Zn2HfTiO6 (C2/m)

This crystal was modelled from ZnZrO3 (Cm; itself made from Al2O3 by substitution) by replacing 50% of the Zr by Ti in an ordered pattern, then replacing Zr by Hf.

PBE: plane-wave DFT (Quantum ESPRESSO), gave the structure
PBE0: hybrid DFT (our DFT code), at the PBE geometry
RPBE+U: plane-wave DFT (our DFT code; an effective U of 3 eV on Ti d and 5 eV on Zn d (orthogonalised atomic orbitals)), relaxed for itself

Computing times, on virtual CPUs of a shared Intel Xeon (Granite Rapids) server
Method | k-points | One run
PBE (Quantum ESPRESSO) | 8×4×8 | not given
RPBE+U (our DFT code) | 8×4×8 | 66 s on 1 CPU
r2SCAN (VASP) | 8×4×8 | not given
PBE0 (our DFT code) | 4×2×4 | 3.9 min on 1 CPU
One run is the wall time to compute the 10-atom cell from scratch, at fixed geometry with those k-points, plus any analysis of its bands, orbitals and charges, which differs between methods.

A machine-learned potential finds that this structure, once disturbed, distorts and gains at least 7 meV per atom.

Property | PBE | PBE0 | RPBE+U
Band gap (eV) | 2.36 | 4.68 | 2.75
Formation energy (eV/atom) | −2.472 | n/a | n/a
Volume per atom (Å³) | 12.74 | n/a | 13.16
Harmonic-mean electron mass (m_e) | n/a | n/a | 1.590

In PBE the gap is indirect; the valence edge is mainly O p; the conduction edge is mainly Ti d.

At 0 K, PBE in our DFT code finds it unstable, with imaginary vibration at the zone centre (down to 217i cm⁻¹).

data_Zn2HfTiO6
_symmetry_space_group_name_H-M 'C2/m'
_symmetry_Int_Tables_number 12
_cell_length_a 12.657
_cell_length_b 3.16
_cell_length_c 6.707
_cell_angle_alpha 90
_cell_angle_beta 108.18
_cell_angle_gamma 90
loop_
_atom_site_label
_atom_site_fract_x
_atom_site_fract_y
_atom_site_fract_z
O1 0.0046 0 0.2064
O2 0.3961 0 0.4305
O3 0.6748 0 0.0833
Zn1 0.266 0 0.1919
Ti1 0 0 0.5
Hf1 0 0.5 0

Hf has 6 O at 2.09 to 2.11 Å; Ti has 6 O at 1.99 to 2.01 Å; Zn has 4 O at 1.91 to 2.20 Å.